Relaxed structures: BeS

The crystal structure of BeS was changed from wurtzite to rocksalt, zinc blende or P42/mnm. The composition was held, and the atoms and the lattice relaxed within each structure's symmetry.

BeS (P63mc), relaxed in r2SCAN (our DFT code):
{"group": "P6_3mc", "cell": {"a": 3.434, "c": 5.661}, "sites": [["Be", "2b", "1/3", "2/3", 0.0001], ["S", "2b", "1/3", "2/3", 0.374]]}

BeS (P63mc), relaxed in rVV10 (Quantum ESPRESSO):
{"group": "P6_3mc", "cell": {"a": 3.448, "c": 5.689}, "sites": [["Be", "2b", "1/3", "2/3", 0.0001], ["S", "2b", "1/3", "2/3", 0.374]]}

BeS (Fm-3m), unstable to distortion according to a learned potential, relaxed in r2SCAN (our DFT code):
{"group": "Fm-3m", "cell": {"a": 4.634}, "sites": [["Be", "4a", 0, 0, 0], ["S", "4b", 0, 0, 0.5]]}

BeS (Fm-3m), unstable to distortion according to a learned potential, relaxed in rVV10 (Quantum ESPRESSO):
{"group": "Fm-3m", "cell": {"a": 4.67}, "sites": [["Be", "4a", 0, 0, 0], ["S", "4b", 0, 0, 0.5]]}

BeS (F-43m), relaxed in rVV10 (Quantum ESPRESSO):
{"group": "F-43m", "cell": {"a": 4.89}, "sites": [["Be", "4a", 0, 0, 0], ["S", "4c", 0.25, 0.25, 0.25]]}

BeS (P42/mnm), relaxed in r2SCAN (our DFT code):
{"group": "P4_2/mnm", "cell": {"a": 5.907, "c": 3.46}, "sites": [["Be", "4f", 0.1689, 0.1689, 0], ["S", "4g", 0.1913, 0.8087, 0]]}

BeS (P42/mnm), relaxed in rVV10 (Quantum ESPRESSO):
{"group": "P4_2/mnm", "cell": {"a": 5.934, "c": 3.472}, "sites": [["Be", "4f", 0.1699, 0.1699, 0], ["S", "4g", 0.1908, 0.8092, 0]]}
